Orthorhombic Ba2SrZr2SnO9 from first principles

Ba2SrZr2SnO9 was built from Ba3Ti2SnO9 (Cmmm; itself made from BaTiO3 by substitution) by replacing Ti by Zr, then replacing 33.3% of the Ba by Sr in an ordered pattern.

We optimised the atoms and lattice with plane-wave r2SCAN in our DFT code, keeping the symmetry. We then ran the hybrid B3LYP (our DFT code) on the result. For comparison we relaxed it with PBE (our DFT code) and the machine-learned potential MACE-MPA-0.

Computing times, on virtual CPUs of a shared Intel Xeon (Granite Rapids) server
Method | k-points | One run
r2SCAN (our DFT code) | 5×5×6 | 72 s on 1 CPU
r2SCAN (VASP) | 5×5×6 | not given
PBE (our DFT code) | 5×5×6 | 48 s on 1 CPU
TPSS (VASP) | 5×5×6 | not given
B3LYP (our DFT code) | 3×3×4 | 4.3 min on 2 CPUs
MACE-MPA-0 | n/a | under 1 s on 1 CPU
One run is the wall time to compute the 15-atom cell from scratch, at fixed geometry with those k-points, plus any analysis of its bands, orbitals and charges, which differs between methods.

Orthorhombic, Cmmm (No. 65), with a = 5.880 Å, b = 17.594 Å, c = 4.172 Å
O 2d (0, 0, 1/2), 8p (1/4, 0.0810, 0), 4j (0, 0.3376, 1/2), 4e (1/4, 1/4, 0)
Zr 4i (0, 0.3351, 0)
Sn 2a (0, 0, 0)
Sr 2c (0, 1/2, 1/2)
Ba 4j (0, 0.1645, 1/2)

Zr has 6 O at 2.08 to 2.10 Å; Sn has 6 O at 2.05 to 2.09 Å.

At 0 K, PBE finds a vibration that is very soft or unstable.

Band gap (eV): r2SCAN gives 4.24, B3LYP gives 5.63, PBE gives 3.69
Formation energy (eV/atom): r2SCAN gives −3.220, PBE gives −2.914, MACE-MPA-0 gives −3.029
Volume per atom (Å³): r2SCAN gives 14.39, PBE gives 14.70, MACE-MPA-0 gives 14.92
Bulk modulus (GPa): PBE gives 147, MACE-MPA-0 gives 144
Harmonic-mean electron mass (m_e): r2SCAN gives 0.918, PBE gives 0.770
Shear modulus (GPa): PBE gives 87, MACE-MPA-0 gives 72
Debye temperature from elasticity (K): PBE gives 511, MACE-MPA-0 gives 468

In r2SCAN the gap is indirect; the valence edge is mainly O p; the conduction edge is mainly Zr d.